Relaxed structures: Cs2NaNbOF5

In Cs2NaNbOF5, every F atom was replaced by H, Cl or Br. Each began in the structure of Cs2NaNbOF5, and the atoms and the lattice relaxed within its symmetry.

Cs2NaNbOH5 (I4mm), relaxed in PBEsol (GPAW):
{"group": "I4mm", "cell": {"a": 6.361, "c": 8.697}, "sites": [["Cs", "4b", 0, 0.5, 0.4956], ["H", "2a", 0, 0, 0.4711], ["H", "8c", 0.2086, 0.2086, 0.2663], ["Na", "2a", 0, 0, 0.747], ["Nb", "2a", 0, 0, 0.2237], ["O", "2a", 0, 0, 0.02]]}

Cs2NaNbOCl5 (I4mm), relaxed in PBEsol (GPAW):
{"group": "I4mm", "cell": {"a": 7.405, "c": 9.547}, "sites": [["Cl", "2a", 0, 0, 0.4943], ["Cl", "8c", 0.2351, 0.2351, 0.2466], ["Cs", "4b", 0, 0.5, 0], ["Na", "2a", 0, 0, 0.7836], ["Nb", "2a", 0, 0, 0.2176], ["O", "2a", 0, 0, 0.036]]}

Cs2NaNbOBr5 (I4mm), relaxed in PBEsol (GPAW):
{"group": "I4mm", "cell": {"a": 7.839, "c": 9.82}, "sites": [["Br", "2a", 0, 0, 0.4999], ["Br", "8c", 0.2361, 0.2361, 0.2429], ["Cs", "4b", 0, 0.5, 0.4978], ["Na", "2a", 0, 0, 0.7977], ["Nb", "2a", 0, 0, 0.2146], ["O", "2a", 0, 0, 0.0387]]}
